Crystal record: PbGeSi6 (Cm)

This crystal was derived from SnGeSi6 (Cm; itself made from Si by substitution) by replacing Sn by Pb.

We optimised the atoms and lattice with plane-wave r2SCAN, keeping the symmetry. For comparison we relaxed it with the hybrid HSE06 and PBEsol.

Computing times, on virtual CPUs of a shared AMD EPYC server
Method | k-points | One run
r2SCAN | 10×10×6 | 3.7 min on 1 CPU
PBEsol | 10×10×6 | 1.8 min on 1 CPU
r2SCAN+SOC | 10×10×6 | 2.3 min on 4 CPUs
HSE06 | 10×10×6 | 2.1 min on 12 CPUs
HISS | 10×10×6 | 1.9 min on 12 CPUs
One run is the wall time to compute the 8-atom cell from scratch, at fixed geometry with those k-points, plus any analysis of its bands, orbitals and charges, which differs between methods.

Spin-orbit coupling is left out of the properties listed below, though the crystal holds Pb. The density of states is a broadened average over interpolated bands, and can be 20% or more from the value at the Fermi level itself.

data_PbGeSi6
_symmetry_space_group_name_H-M 'Cm'
_symmetry_Int_Tables_number 8
_cell_length_a 13.237
_cell_length_b 3.981
_cell_length_c 6.927
_cell_angle_alpha 90
_cell_angle_beta 99.84
_cell_angle_gamma 90
loop_
_atom_site_label
_atom_site_fract_x
_atom_site_fract_y
_atom_site_fract_z
Si1 0.1144 0 0.3498
Si2 0.6206 0 0.8937
Si3 0.9349 0 0.3059
Si4 0.3731 0 0.125
Si5 0.4404 0 0.8199
Si6 0.8911 0 0.6302
Ge1 0.187 0 0.0619
Pb1 0.6885 0 0.5637

Band gap (eV): r2SCAN gives 0.14, HSE06 gives 0.48, PBEsol gives 0.00
Formation energy (eV/atom): r2SCAN gives 0.163, HSE06 gives 0.172, PBEsol gives 0.170
Volume per atom (Å³): r2SCAN gives 22.48, HSE06 gives 22.41, PBEsol gives 22.32
Density of states at E_F (states/eV per atom): PBEsol gives 0.06
Highest phonon at Γ (cm⁻¹): r2SCAN gives 476, HSE06 gives 485, PBEsol gives 467

The tight-binding model GFN1-xTB has no result, as it failed a test of convergence.

At 0 K, r2SCAN finds no imaginary vibration at the zone centre. In r2SCAN it is unstable against its elements.